Relaxed structures: Mg2Cd2STe3

In Mg2Cd2STe3, one Te atom in 12 (site 2 of 2) was replaced by As, Se or Bi. All runs used one cell of 32 atoms, in which the atoms and the lattice relaxed.

Mg2Cd2STe3 (C2), relaxed in HSE06 (our DFT code):
{"group": "C2", "cell": {"a": 14.113, "b": 6.322, "c": 6.326, "beta": 116.56}, "sites": [["Cd", "4c", 0.1198, 0.3561, 0.3542], ["Mg", "4c", 0.1145, 0.8962, 0.8882], ["S", "2a", 0, 0.1173, 0], ["Te", "2b", 0, 0.6311, 0.5], ["Te", "4c", 0.2498, 0.6235, 0.239]]}

Mg2Cd2STe3 (C2), relaxed in PBEsol (our DFT code):
{"group": "C2", "cell": {"a": 14.001, "b": 6.275, "c": 6.282, "beta": 116.53}, "sites": [["Cd", "4c", 0.1198, 0.644, 0.8851], ["Mg", "4c", 0.1142, 0.103, 0.34], ["S", "2a", 0, 0.879, 0], ["Te", "2b", 0, 0.3718, 0.5], ["Te", "4c", 0.2496, 0.3776, 0.2586]]}

Mg2Cd2STe3 (C2), relaxed in SG4 (VASP):
{"group": "C2", "cell": {"a": 13.994, "b": 6.273, "c": 6.279, "beta": 116.58}, "sites": [["Cd", "4c", 0.12, 0.6443, 0.8851], ["Mg", "4c", 0.1139, 0.1029, 0.3392], ["S", "2a", 0, 0.8797, 0], ["Te", "2b", 0, 0.3708, 0.5], ["Te", "4c", 0.2496, 0.3776, 0.2599]]}

As substituting for Te (site 2 of 2) in Mg2Cd2STe3 (C2), 1 in 12, spin-polarized, relaxed in HSE06 (our DFT code):
32
Lattice="-2.8423 -6.3369 5.6702 2.8423 -6.3369 -5.6702 8.2745 0 11.1972" pbc="T T T"
Te 1.421 -8.674 -2.835
Te 4.224 -5.591 -1.419
Mg 1.959 -7.012 -0.641
S 0.051 -5.593 0.038
Te 2.849 -8.785 1.321
Te 2.831 -2.33 1.373
Cd 0.655 -10.438 1.977
Cd 0.704 -4.053 2.046
Te -1.421 -8.677 2.835
Te 5.558 -5.505 2.763
Cd 3.441 -7.23 3.576
Te 1.346 -5.537 4.364
Mg 5.921 -10.184 4.835
Mg -0.944 -6.984 5.033
Mg 6.1 -3.834 4.958
S 4.074 -8.768 5.564
S 4.2 -2.431 5.634
Mg 2.175 -10.171 6.24
Mg 9.157 -7.012 6.168
Mg 2.354 -3.847 6.362
Te 6.893 -5.591 6.946
Cd 4.605 -7.195 7.528
Cd 4.834 -0.893 7.621
As 2.716 -5.534 8.434
Cd 7.571 -10.39 9.151
Cd 7.619 -4.101 9.22
Cd 0.827 -7.195 9.339
Te 5.443 -8.667 9.824
Te 5.426 -2.448 9.876
S 8.223 -11.93 11.159
Mg 6.376 -6.984 11.835
Te 4.087 -5.537 12.504

As substituting for Te (site 2 of 2) in Mg2Cd2STe3 (C2), 1 in 12, spin-polarized, relaxed in PBEsol (our DFT code):
32
Lattice="-2.841 -6.2875 5.6105 2.841 -6.2875 -5.6105 8.2187 0 11.0532" pbc="T T T"
Te 1.421 -8.625 -2.805
Te 4.212 -5.563 -1.416
Mg 1.944 -6.945 -0.628
S 0.049 -5.525 0.042
Te 2.822 -8.729 1.31
Te 2.81 -2.327 1.362
Cd 0.648 -10.358 1.96
Cd 0.698 -4.021 2.031
Te 5.53 -5.49 2.721
Te -1.421 -8.632 2.805
Cd 3.423 -7.18 3.537
Te 1.339 -5.508 4.311
Mg 5.885 -10.11 4.745
Mg 6.051 -3.794 4.893
Mg -0.954 -6.925 4.981
S 4.065 -8.676 5.508
S 4.154 -2.389 5.545
Mg 9.116 -6.945 6.071
Mg 2.168 -10.082 6.16
Mg 2.334 -3.822 6.308
Te 6.848 -5.563 6.859
Cd 4.551 -7.104 7.462
Cd 4.795 -0.892 7.516
As 2.689 -5.495 8.332
Cd 7.521 -10.309 9.022
Cd 7.571 -4.071 9.094
Cd 0.826 -7.104 9.202
Te 5.409 -8.615 9.691
Te 5.396 -2.441 9.743
S 8.169 -11.813 11.011
Mg 6.332 -6.925 11.683
Te 4.039 -5.508 12.352

As substituting for Te (site 2 of 2) in Mg2Cd2STe3 (C2), 1 in 12, spin-polarized, relaxed in r2SCAN (our DFT code):
32
Lattice="-2.8444 -6.335 5.6673 2.8444 -6.335 -5.6673 8.2595 0 11.1809" pbc="T T T"
Te 1.422 -8.676 -2.834
Te 4.224 -5.591 -1.421
Mg 1.96 -7.009 -0.641
S 0.054 -5.595 0.04
Te 2.843 -8.783 1.322
Te 2.829 -2.329 1.373
Cd 0.651 -10.438 1.974
Cd 0.704 -4.053 2.044
Te -1.422 -8.677 2.834
Te 5.552 -5.509 2.757
Cd 3.438 -7.232 3.579
Te 1.342 -5.538 4.362
Mg 5.915 -10.182 4.821
Mg 6.087 -3.831 4.947
Mg -0.948 -6.983 5.03
S 4.075 -8.766 5.565
S 4.184 -2.431 5.616
Mg 2.172 -10.166 6.233
Mg 9.143 -7.009 6.155
Mg 2.344 -3.847 6.359
Te 6.88 -5.591 6.935
Cd 4.576 -7.174 7.527
Cd 4.821 -0.897 7.601
As 2.708 -5.518 8.424
Cd 7.556 -10.388 9.137
Cd 7.608 -4.103 9.207
Cd 0.839 -7.174 9.321
Te 5.43 -8.664 9.808
Te 5.416 -2.448 9.859
S 8.206 -11.93 11.141
Mg 6.363 -6.983 11.818
Te 4.074 -5.538 12.487

Se substituting for Te (site 2 of 2) in Mg2Cd2STe3 (C2), 1 in 12, relaxed in HSE06 (our DFT code):
32
Lattice="-2.8112 -6.2943 5.6362 2.8112 -6.2943 -5.6362 8.4252 0 11.2528" pbc="T T T"
Te 1.406 -8.607 -2.818
Te 4.226 -5.514 -1.368
Mg 1.964 -6.956 -0.621
S 0.042 -5.55 0.027
Te 2.873 -8.702 1.346
Te 2.866 -2.335 1.352
Cd 0.681 -10.35 1.975
Cd 0.722 -4.031 2.036
Te -1.406 -8.611 2.818
Te 5.618 -5.469 2.808
Cd 3.518 -7.209 3.633
Cd 3.618 -0.848 3.619
Te 1.391 -5.513 4.333
Mg 6.078 -10.188 4.861
Mg -0.903 -6.931 5.005
Mg 6.127 -3.794 4.997
S 4.227 -8.711 5.621
S 4.199 -2.416 5.631
Mg 9.272 -6.956 6.238
Mg 2.298 -10.088 6.255
Mg 2.347 -3.894 6.392
Te 7.011 -5.514 6.985
Cd 4.807 -7.142 7.634
Cd 4.907 -0.914 7.62
Se 2.807 -5.47 8.444
Cd 7.703 -10.325 9.216
Cd 7.744 -4.056 9.278
Te 5.559 -8.629 9.901
Te 5.552 -2.407 9.907
S 8.383 -11.844 11.226
Mg 6.517 -6.931 11.884
Te 4.223 -5.513 12.556

Se substituting for Te (site 2 of 2) in Mg2Cd2STe3 (C2), 1 in 12, relaxed in PBEsol (our DFT code):
32
Lattice="-2.8008 -6.2478 5.5948 2.8008 -6.2478 -5.5948 8.3557 0 11.1513" pbc="T T T"
Te 1.4 -8.558 -2.797
Te 4.21 -5.476 -1.377
Mg 1.954 -6.898 -0.617
S 0.048 -5.484 0.031
Te 2.851 -8.647 1.336
Te 2.84 -2.319 1.343
Cd 0.673 -10.274 1.955
Cd 0.717 -3.996 2.023
Te -1.4 -8.566 2.797
Te 5.578 -5.449 2.778
Cd 3.49 -7.16 3.596
Cd 3.592 -0.845 3.584
Te 1.384 -5.478 4.286
Mg 6.022 -10.117 4.811
Mg 6.077 -3.762 4.949
Mg -0.912 -6.871 4.964
S 4.195 -8.625 5.572
S 4.16 -2.377 5.579
Mg 2.278 -10.01 6.202
Mg 9.202 -6.898 6.174
Mg 2.333 -3.869 6.34
Te 6.946 -5.476 6.933
Cd 4.763 -7.093 7.567
Cd 4.865 -0.912 7.556
Se 2.777 -5.457 8.373
Cd 7.639 -10.244 9.129
Cd 7.683 -4.026 9.197
Te 5.516 -8.566 9.809
Te 5.505 -2.399 9.815
S 8.308 -11.731 11.12
Mg 6.467 -6.871 11.783
Te 4.171 -5.478 12.46

Se substituting for Te (site 2 of 2) in Mg2Cd2STe3 (C2), 1 in 12, relaxed in r2SCAN (our DFT code):
32
Lattice="-2.8105 -6.2945 5.6382 2.8105 -6.2945 -5.6382 8.4107 0 11.2508" pbc="T T T"
Te 1.405 -8.609 -2.819
Te 4.224 -5.512 -1.373
Mg 1.965 -6.956 -0.623
S 0.045 -5.552 0.029
Te 2.87 -8.701 1.346
Te 2.864 -2.33 1.353
Cd 0.679 -10.352 1.97
Cd 0.723 -4.03 2.036
Te -1.405 -8.614 2.819
Te 5.611 -5.471 2.806
Cd 3.512 -7.21 3.634
Cd 3.618 -0.848 3.623
Te 1.388 -5.511 4.334
Mg 6.068 -10.19 4.855
Mg -0.905 -6.93 5.004
Mg 6.119 -3.794 4.994
S 4.22 -8.714 5.62
S 4.191 -2.42 5.631
Mg 9.256 -6.956 6.236
Mg 2.292 -10.089 6.257
Mg 2.343 -3.895 6.396
Te 6.997 -5.512 6.985
Cd 4.793 -7.142 7.628
Cd 4.898 -0.915 7.617
Se 2.8 -5.469 8.445
Cd 7.687 -10.325 9.215
Cd 7.732 -4.058 9.281
Te 5.547 -8.624 9.898
Te 5.54 -2.406 9.905
S 8.366 -11.847 11.221
Mg 6.506 -6.93 11.885
Te 4.212 -5.511 12.555

Se substituting for Te (site 2 of 2) in Mg2Cd2STe3 (C2), 1 in 12, relaxed in SG4 (VASP):
32
Lattice="-2.7979 -6.2475 5.5931 2.7979 -6.2475 -5.5931 8.3432 0 11.1459" pbc="T T T"
Te 1.399 -8.55 -2.797
Te 4.203 -5.476 -1.372
Mg 1.947 -6.895 -0.616
S 0.049 -5.487 0.035
Te 2.851 -8.648 1.326
Te 2.841 -2.316 1.334
Cd 0.673 -10.275 1.951
Cd 0.72 -3.994 2.026
Te -1.399 -8.561 2.797
Te 5.571 -5.446 2.776
Cd 3.482 -7.163 3.592
Cd 3.588 -0.847 3.583
Te 1.379 -5.477 4.293
Mg 6.007 -10.117 4.806
Mg 6.064 -3.762 4.947
Mg -0.917 -6.868 4.961
S 4.19 -8.631 5.569
S 4.153 -2.383 5.577
Mg 2.28 -10.009 6.199
Mg 9.194 -6.895 6.169
Mg 2.336 -3.869 6.34
Te 6.939 -5.476 6.925
Cd 4.755 -7.095 7.563
Cd 4.861 -0.916 7.554
Se 2.773 -5.451 8.369
Cd 7.624 -10.241 9.12
Cd 7.671 -4.028 9.195
Te 5.502 -8.564 9.812
Te 5.492 -2.401 9.82
S 8.294 -11.734 11.111
Mg 6.462 -6.868 11.778
Te 4.166 -5.477 12.446

Bi substituting for Te (site 2 of 2) in Mg2Cd2STe3 (C2), 1 in 12, spin-polarized, relaxed in HSE06 (our DFT code):
32
Lattice="-2.866 -6.3813 5.6919 2.866 -6.3813 -5.6919 8.3286 0 11.2325" pbc="T T T"
Te 1.433 -8.752 -2.846
Te 4.184 -5.633 -1.399
Mg 1.907 -7.051 -0.655
S 0.008 -12.023 -0.012
Te 2.812 -8.798 1.327
Te 2.813 -2.405 1.367
Cd 0.657 -10.507 2.007
Cd 0.665 -4.116 2.016
Te -1.433 -8.738 2.846
Te 5.597 -5.546 2.77
Cd 3.476 -7.264 3.593
Cd 3.547 -0.935 3.699
Te 1.341 -5.582 4.348
Mg 6.05 -10.116 5.001
Mg 6.144 -3.867 4.969
Mg -0.932 -7.057 5.058
S 4.088 -8.828 5.578
S 4.24 -2.447 5.655
Mg 9.288 -7.051 6.196
Mg 2.279 -3.734 6.231
Mg 2.185 -10.248 6.263
Te 7.011 -5.633 6.94
Cd 4.782 -7.316 7.533
Cd 4.853 -0.883 7.639
Bi 2.731 -5.564 8.462
Cd 7.664 -10.497 9.216
Cd 7.672 -4.126 9.225
Te 5.516 -8.787 9.866
Te 5.517 -2.416 9.906
S 8.321 -5.642 11.245
Mg 6.394 -7.057 11.867
Te 4.121 -5.582 12.577

Bi substituting for Te (site 2 of 2) in Mg2Cd2STe3 (C2), 1 in 12, spin-polarized, relaxed in PBEsol (our DFT code):
32
Lattice="-2.8651 -6.3412 5.6195 2.8651 -6.3412 -5.6195 8.2836 0 11.0683" pbc="T T T"
Te 1.433 -8.724 -2.81
Te 4.163 -5.616 -1.392
Mg 1.879 -6.998 -0.644
S 0.021 -11.928 -0.023
Te 2.773 -8.739 1.328
Te 2.788 -2.429 1.359
Cd 0.644 -10.443 1.982
Cd 0.654 -4.107 2.015
Te 5.574 -5.536 2.724
Te -1.433 -8.703 2.81
Cd 3.458 -7.206 3.552
Cd 3.518 -0.91 3.616
Te 1.343 -5.554 4.327
Mg 6.029 -10.011 4.891
Mg 6.103 -3.839 4.899
Mg -0.933 -7.021 5.004
S 4.071 -8.744 5.507
S 4.213 -2.403 5.561
Mg 9.27 -6.998 6.093
Mg 2.18 -10.18 6.169
Mg 2.254 -3.67 6.177
Te 6.986 -5.616 6.841
Cd 4.766 -7.251 7.452
Cd 4.826 -0.865 7.516
Bi 2.709 -5.547 8.344
Cd 7.63 -10.449 9.053
Cd 7.639 -4.102 9.087
Te 5.496 -8.77 9.709
Te 5.511 -2.397 9.741
S 8.263 -5.587 11.091
Mg 6.352 -7.021 11.683
Te 4.075 -5.554 12.361

Bi substituting for Te (site 2 of 2) in Mg2Cd2STe3 (C2), 1 in 12, spin-polarized, relaxed in r2SCAN (our DFT code):
32
Lattice="-2.8676 -6.3822 5.6875 2.8676 -6.3822 -5.6875 8.3204 0 11.2174" pbc="T T T"
Te 1.434 -8.759 -2.844
Te 4.18 -5.637 -1.4
Mg 1.904 -7.053 -0.655
S 0.009 -12.029 -0.014
Te 2.805 -8.798 1.329
Te 2.81 -2.409 1.368
Cd 0.652 -10.511 2.004
Cd 0.664 -4.12 2.015
Te -1.434 -8.74 2.844
Te 5.594 -5.55 2.765
Cd 3.475 -7.266 3.595
Cd 3.555 -0.921 3.688
Te 1.339 -5.584 4.35
Mg 6.05 -10.108 4.993
Mg 6.139 -3.868 4.962
Mg -0.933 -7.061 5.055
S 4.085 -8.831 5.575
S 4.236 -2.449 5.642
Mg 9.284 -7.053 6.185
Mg 2.271 -3.726 6.224
Mg 2.181 -10.25 6.255
Te 7.008 -5.637 6.93
Cd 4.766 -7.303 7.53
Cd 4.846 -0.884 7.622
Bi 2.726 -5.551 8.452
Cd 7.657 -10.502 9.202
Cd 7.668 -4.129 9.213
Te 5.511 -8.792 9.85
Te 5.516 -2.415 9.888
S 8.312 -5.647 11.232
Mg 6.386 -7.061 11.85
Te 4.114 -5.584 12.555
